Relaxed structures: Hf3Zr2Se6Te4

One point defect at a time was put into Hf3Zr2Se6Te4: Se vacancy (site 1 of 6); Zr vacancy (site 2 of 2); Se-on-Te antisite (site 1 of 4). The perfect cell has 45 atoms. Its lattice was held, and the atoms relaxed.

Hf3Zr2Se6Te4 (P3m1), relaxed in optB88-vdW (CP2K):
{"group": "P3m1", "cell": {"a": 3.855, "c": 32.552}, "sites": [["Hf", "1a", 0, 0, 0.0076], ["Hf", "1a", 0, 0, 0.21], ["Hf", "1a", 0, 0, 0.3988], ["Se", "1b", "1/3", "2/3", 0.2571], ["Se", "1b", "1/3", "2/3", 0.446], ["Se", "1c", "2/3", "1/3", 0.1626], ["Se", "1c", "2/3", "1/3", 0.3516], ["Se", "1c", "2/3", "1/3", 0.5397], ["Se", "1c", "2/3", "1/3", 0.7431], ["Te", "1b", "1/3", "2/3", 0.0636], ["Te", "1b", "1/3", "2/3", 0.6446], ["Te", "1b", "1/3", "2/3", 0.8481], ["Te", "1c", "2/3", "1/3", 0.9516], ["Zr", "1a", 0, 0, 0.5861], ["Zr", "1a", 0, 0, 0.7896]]}

A neutral Se vacancy (site 1 of 6) in Hf3Zr2Se6Te4 (P3m1), 45-atom cell, relaxed in r2SCAN+D3(BJ) (our DFT code):
{"group": "P31m", "cell": {"a": 6.649, "c": 32.227}, "sites": [["Hf", "3c", 0, 0.3336, 0.006], ["Hf", "3c", 0, 0.3338, 0.3989], ["Hf", "3c", 0, 0.3906, 0.2121], ["Se", "1a", 0, 0, 0.3519], ["Se", "1a", 0, 0, 0.5413], ["Se", "1a", 0, 0, 0.744], ["Se", "2b", "1/3", "2/3", 0.1602], ["Se", "2b", "1/3", "2/3", 0.3514], ["Se", "2b", "1/3", "2/3", 0.5413], ["Se", "2b", "1/3", "2/3", 0.744], ["Se", "3c", 0, 0.6667, 0.4459], ["Se", "3c", 0, 0.7046, 0.2548], ["Te", "1a", 0, 0, 0.9503], ["Te", "2b", "1/3", "2/3", 0.9503], ["Te", "3c", 0, 0.6667, 0.8486], ["Te", "3c", 0, 0.6667, 0.646], ["Te", "3c", 0, 0.6673, 0.0621], ["Zr", "3c", 0, "1/3", 0.7904], ["Zr", "3c", 0, 0.3333, 0.5877]]}

A neutral Se vacancy (site 1 of 6) in Hf3Zr2Se6Te4 (P3m1), 45-atom cell, relaxed in rVV10 (our DFT code):
{"group": "P31m", "cell": {"a": 6.708, "c": 32.304}, "sites": [["Hf", "3c", 0, 0.61, 0.7879], ["Hf", "3c", 0, 0.666, 0.6012], ["Hf", "3c", 0, 0.6663, 0.9934], ["Se", "1a", 0, 0, 0.2571], ["Se", "1a", 0, 0, 0.4601], ["Se", "1a", 0, 0, 0.6492], ["Se", "2b", "1/3", "2/3", 0.2571], ["Se", "2b", "1/3", "2/3", 0.4601], ["Se", "2b", "1/3", "2/3", 0.6498], ["Se", "2b", "1/3", "2/3", 0.8408], ["Se", "3c", 0, 0.2967, 0.7439], ["Se", "3c", 0, 0.3333, 0.5533], ["Te", "1a", 0, 0, 0.05], ["Te", "2b", "1/3", "2/3", 0.05], ["Te", "3c", 0, 0.3323, 0.9362], ["Te", "3c", 0, 0.3333, 0.3537], ["Te", "3c", 0, 0.3333, 0.1505], ["Zr", "3c", 0, 0.6667, 0.413], ["Zr", "3c", 0, "2/3", 0.2098]]}

A neutral Zr vacancy (site 2 of 2) in Hf3Zr2Se6Te4 (P3m1), 45-atom cell, relaxed in r2SCAN+D3(BJ) (our DFT code):
{"group": "P31m", "cell": {"a": 6.649, "c": 32.227}, "sites": [["Hf", "1a", 0, 0, 0.0153], ["Hf", "1a", 0, 0, 0.2128], ["Hf", "1a", 0, 0, 0.3987], ["Hf", "2b", "1/3", "2/3", 0.0142], ["Hf", "2b", "1/3", "2/3", 0.2128], ["Hf", "2b", "1/3", "2/3", 0.3987], ["Se", "3c", 0, 0.3333, 0.4455], ["Se", "3c", 0, 0.3334, 0.2596], ["Se", "3c", 0, 0.6662, 0.5368], ["Se", "3c", 0, 0.6667, 0.3517], ["Se", "3c", 0, 0.6667, 0.1657], ["Se", "3c", 0, 0.6748, 0.7354], ["Te", "3c", 0, 0.3328, 0.6412], ["Te", "3c", 0, 0.3348, 0.0703], ["Te", "3c", 0, 0.4752, 0.8472], ["Te", "3c", 0, 0.669, 0.9589], ["Zr", "1a", 0, 0, 0.5828], ["Zr", "2b", "1/3", "2/3", 0.5832], ["Zr", "2b", "1/3", "2/3", 0.7728]]}

A neutral Zr vacancy (site 2 of 2) in Hf3Zr2Se6Te4 (P3m1), 45-atom cell, relaxed in rVV10 (our DFT code):
{"group": "P31m", "cell": {"a": 6.708, "c": 32.304}, "sites": [["Hf", "1a", 0, 0, 0.6015], ["Hf", "1a", 0, 0, 0.7871], ["Hf", "1a", 0, 0, 0.9845], ["Hf", "2b", "1/3", "2/3", 0.6015], ["Hf", "2b", "1/3", "2/3", 0.787], ["Hf", "2b", "1/3", "2/3", 0.9859], ["Se", "3c", 0, 0.3216, 0.2648], ["Se", "3c", 0, 0.3333, 0.8352], ["Se", "3c", 0, 0.3333, 0.6494], ["Se", "3c", 0, 0.3338, 0.4642], ["Se", "3c", 0, 0.6667, 0.7393], ["Se", "3c", 0, 0.6667, 0.5537], ["Te", "3c", 0, 0.3304, 0.0421], ["Te", "3c", 0, 0.5271, 0.152], ["Te", "3c", 0, 0.6649, 0.9287], ["Te", "3c", 0, 0.6672, 0.3581], ["Zr", "1a", 0, 0, 0.4175], ["Zr", "2b", "1/3", "2/3", 0.2271], ["Zr", "2b", "1/3", "2/3", 0.4171]]}

A neutral Se-on-Te antisite (site 1 of 4) in Hf3Zr2Se6Te4 (P3m1), 45-atom cell, relaxed in r2SCAN+D3(BJ) (our DFT code):
{"group": "P31m", "cell": {"a": 6.649, "c": 32.227}, "sites": [["Hf", "3c", 0, 0.6666, 0.208], ["Hf", "3c", 0, "2/3", 0.3988], ["Hf", "3c", 0, 0.6722, 0.0081], ["Se", "1a", 0, 0, 0.0548], ["Se", "1a", 0, 0, 0.2551], ["Se", "1a", 0, 0, 0.446], ["Se", "2b", "1/3", "2/3", 0.255], ["Se", "2b", "1/3", "2/3", 0.446], ["Se", "3c", 0, 0.3327, 0.1607], ["Se", "3c", 0, 0.3333, 0.7443], ["Se", "3c", 0, 0.3333, 0.3517], ["Se", "3c", 0, 0.3333, 0.5415], ["Te", "1a", 0, 0, 0.6461], ["Te", "1a", 0, 0, 0.849], ["Te", "2b", "1/3", "2/3", 0.0634], ["Te", "2b", "1/3", "2/3", 0.6461], ["Te", "2b", "1/3", "2/3", 0.8489], ["Te", "3c", 0, 0.3366, 0.9517], ["Zr", "3c", 0, 0.6667, 0.7908], ["Zr", "3c", 0, 0.6667, 0.5878]]}

A neutral Se-on-Te antisite (site 1 of 4) in Hf3Zr2Se6Te4 (P3m1), 45-atom cell, relaxed in rVV10 (our DFT code):
{"group": "P31m", "cell": {"a": 6.708, "c": 32.304}, "sites": [["Hf", "3c", 0, 0.3278, 0.9912], ["Hf", "3c", 0, 0.3333, 0.6015], ["Hf", "3c", 0, 0.3335, 0.7918], ["Se", "1a", 0, 0, 0.5533], ["Se", "1a", 0, 0, 0.7437], ["Se", "1a", 0, 0, 0.9434], ["Se", "2b", "1/3", "2/3", 0.5533], ["Se", "2b", "1/3", "2/3", 0.7437], ["Se", "3c", 0, 0.6667, 0.46], ["Se", "3c", 0, 0.6667, 0.6496], ["Se", "3c", 0, 0.6667, 0.2567], ["Se", "3c", 0, 0.6674, 0.84], ["Te", "1a", 0, 0, 0.15], ["Te", "1a", 0, 0, 0.3536], ["Te", "2b", "1/3", "2/3", 0.1501], ["Te", "2b", "1/3", "2/3", 0.3536], ["Te", "2b", "1/3", "2/3", 0.9349], ["Te", "3c", 0, 0.6636, 0.0486], ["Zr", "3c", 0, 0.3333, 0.4129], ["Zr", "3c", 0, 0.3333, 0.2094]]}

A neutral Se-on-Te antisite (site 1 of 4) in Hf3Zr2Se6Te4 (P3m1), 45-atom cell, relaxed in optB88-vdW (CP2K):
{"group": "P31m", "cell": {"a": 6.678, "c": 32.552}, "sites": [["Hf", "3c", 0, 0.3275, 0.9898], ["Hf", "3c", 0, 0.3333, 0.6019], ["Hf", "3c", 0, 0.3335, 0.7908], ["Se", "1a", 0, 0, 0.5547], ["Se", "1a", 0, 0, 0.7437], ["Se", "1a", 0, 0, 0.943], ["Se", "2b", "1/3", "2/3", 0.5547], ["Se", "2b", "1/3", "2/3", 0.7437], ["Se", "3c", 0, 0.6667, 0.6491], ["Se", "3c", 0, 0.6667, 0.4605], ["Se", "3c", 0, 0.6667, 0.2564], ["Se", "3c", 0, 0.6674, 0.8382], ["Te", "1a", 0, 0, 0.1513], ["Te", "1a", 0, 0, 0.3557], ["Te", "2b", "1/3", "2/3", 0.1514], ["Te", "2b", "1/3", "2/3", 0.3557], ["Te", "2b", "1/3", "2/3", 0.9344], ["Te", "3c", 0, 0.6635, 0.0463], ["Zr", "3c", 0, 0.3333, 0.2099], ["Zr", "3c", 0, 0.3333, 0.4142]]}
